Relaxed structures: PdAu3

Films of PdAu3 with (100) faces were cut to different thicknesses. Each has the bulk's composition, and bare surfaces. The in-plane lattice was held at the bulk's, and all atoms relaxed.

The (100) surface of PdAu3 (I4/mmm), 4.1 Å film, relaxed in PBEsol (VASP):
8
Lattice="7.9124 0 0 0 4.0618 0 0 0 15.0304" pbc="T T F"
Au 2.01 0 6.498
Au 5.903 0 6.498
Au 0 2.031 6.465
Pd 3.956 2.031 6.647
Pd 0 0 8.383
Au 1.947 2.031 8.533
Au 5.966 2.031 8.533
Au 3.956 0 8.566

The (100) surface of PdAu3 (I4/mmm), 6.1 Å film, relaxed in PBEsol (VASP):
12
Lattice="7.9124 0 0 0 4.0618 0 0 0 17.0609" pbc="T T F"
Au 1.97 0 6.504
Au 5.942 0 6.504
Au 0 2.031 6.522
Pd 3.956 2.031 6.576
Pd 0 0 8.53
Au 3.956 0 8.53
Au 1.979 2.031 8.53
Au 5.933 2.031 8.53
Au 0 2.031 10.539
Pd 3.956 2.031 10.485
Au 1.97 0 10.557
Au 5.942 0 10.557

The (100) surface of PdAu3 (I4/mmm), 8.1 Å film, relaxed in PBEsol (VASP):
16
Lattice="7.9124 0 0 0 4.0618 0 0 0 19.0913" pbc="T T F"
Au 1.979 0 6.51
Au 5.933 0 6.51
Au 0 2.031 6.517
Pd 3.956 2.031 6.59
Pd 0 0 8.505
Au 3.956 0 8.542
Au 1.983 2.031 8.528
Au 5.929 2.031 8.528
Au 0 2.031 10.549
Au 1.973 0 10.563
Au 5.939 0 10.563
Pd 3.956 2.031 10.586
Pd 0 0 12.501
Au 3.956 0 12.574
Au 1.977 2.031 12.581
Au 5.935 2.031 12.581
